Relaxed structures: InGaPAs

In InGaPAs, one As atom in 8 (next to 1 Ga and 3 In) was replaced by Si or Se. All runs used one cell of 32 atoms, in which the atoms and the lattice relaxed.

InGaPAs (P3m1), relaxed in PBEsol (VASP):
{"group": "P3m1", "cell": {"a": 4.065, "c": 13.442}, "sites": [["As", "1a", 0, 0, 0.0748], ["As", "1c", "2/3", "1/3", 0.8023], ["Ga", "1a", 0, 0, 0.2573], ["Ga", "1a", 0, 0, 0.7426], ["In", "1c", "2/3", "1/3", 0.4992], ["In", "1c", "2/3", "1/3", 0.9977], ["P", "1a", 0, 0, 0.567], ["P", "1c", "2/3", "1/3", 0.3092]]}

InGaPAs (P3m1), relaxed in rSCAN (GPAW):
{"group": "P3m1", "cell": {"a": 4.077, "c": 13.481}, "sites": [["As", "1a", 0, 0, 0.926], ["As", "1c", "2/3", "1/3", 0.1971], ["Ga", "1a", 0, 0, 0.2569], ["Ga", "1a", 0, 0, 0.7439], ["In", "1c", "2/3", "1/3", 0.0017], ["In", "1c", "2/3", "1/3", 0.5006], ["P", "1a", 0, 0, 0.4332], ["P", "1c", "2/3", "1/3", 0.6905]]}

Si substituting for As (next to 1 Ga and 3 In) in InGaPAs (P3m1), 1 in 8, spin-polarized, relaxed in PBEsol (VASP):
{"group": "P3m1", "cell": {"a": 8.089, "c": 13.501}, "sites": [["As", "1b", "1/3", "2/3", 0.1952], ["As", "3d", 0.3342, 0.1671, 0.1985], ["As", "3d", 0.5024, 0.0049, 0.9251], ["Ga", "1a", 0, 0, 0.2587], ["Ga", "1a", 0, 0, 0.7449], ["Ga", "3d", 0.0014, 0.5007, 0.2579], ["Ga", "3d", 0.5008, 0.0016, 0.7426], ["In", "1b", "1/3", "2/3", 0.5023], ["In", "1b", "1/3", "2/3", 0.9997], ["In", "3d", 0.3231, 0.1616, 0.0047], ["In", "3d", 0.3343, 0.1671, 0.5007], ["P", "1a", 0, 0, 0.4331], ["P", "1b", "1/3", "2/3", 0.6916], ["P", "3d", 0.0011, 0.5006, 0.4323], ["P", "3d", 0.3332, 0.1666, 0.6894], ["Si", "1a", 0, 0, 0.9213]]}

Se substituting for As (next to 1 Ga and 3 In) in InGaPAs (P3m1), 1 in 8, relaxed in PBEsol (VASP):
{"group": "P3m1", "cell": {"a": 8.164, "c": 13.426}, "sites": [["As", "1b", "1/3", "2/3", 0.2007], ["As", "3d", 0.0045, 0.5022, 0.9237], ["As", "3d", 0.3327, 0.1663, 0.2], ["Ga", "1a", 0, 0, 0.2583], ["Ga", "1a", 0, 0, 0.7328], ["Ga", "3d", 0.0003, 0.5001, 0.7395], ["Ga", "3d", 0.5, 0.0001, 0.2575], ["In", "1b", "1/3", "2/3", 0.0063], ["In", "1b", "1/3", "2/3", 0.4999], ["In", "3d", 0.3345, 0.1672, 0.5003], ["In", "3d", 0.3462, 0.1731, 0.0051], ["P", "1a", 0, 0, 0.4345], ["P", "1b", "1/3", "2/3", 0.6904], ["P", "3d", 0, 0.5, 0.4334], ["P", "3d", 0.3363, 0.1682, 0.6911], ["Se", "1a", 0, 0, 0.9254]]}

Se substituting for As (next to 1 Ga and 3 In) in InGaPAs (P3m1), 1 in 8, relaxed in rSCAN (GPAW):
{"group": "P3m1", "cell": {"a": 8.193, "c": 13.478}, "sites": [["As", "1b", "1/3", "2/3", 0.1996], ["As", "3d", 0.0038, 0.5019, 0.9246], ["As", "3d", 0.3328, 0.1664, 0.1993], ["Ga", "1a", 0, 0, 0.2579], ["Ga", "1a", 0, 0, 0.7331], ["Ga", "3d", 0.0002, 0.5001, 0.2571], ["Ga", "3d", 0.0003, 0.5001, 0.7406], ["In", "1b", "1/3", "2/3", 0.0055], ["In", "1b", "1/3", "2/3", 0.4999], ["In", "3d", 0.3345, 0.1673, 0.5001], ["In", "3d", 0.3459, 0.1729, 0.005], ["P", "1a", 0, 0, 0.4347], ["P", "1b", "1/3", "2/3", 0.6903], ["P", "3d", 0.0001, 0.5001, 0.4336], ["P", "3d", 0.3364, 0.1682, 0.6907], ["Se", "1a", 0, 0, 0.9258]]}
